Relaxed structures: CdAs2

In CdAs2, every As atom was replaced by P or Bi. Each began in the structure of CdAs2, and the atoms and the lattice relaxed within its symmetry.

CdP2 (I4122), held on the lattice of CdAs2, relaxed in PBEsol (GPAW):
{"group": "I4_122", "cell": {"a": 7.942, "c": 4.663}, "sites": [["Cd", "4a", 0, 0, 0], ["P", "8f", 0.0805, 0.25, 0.625]]}
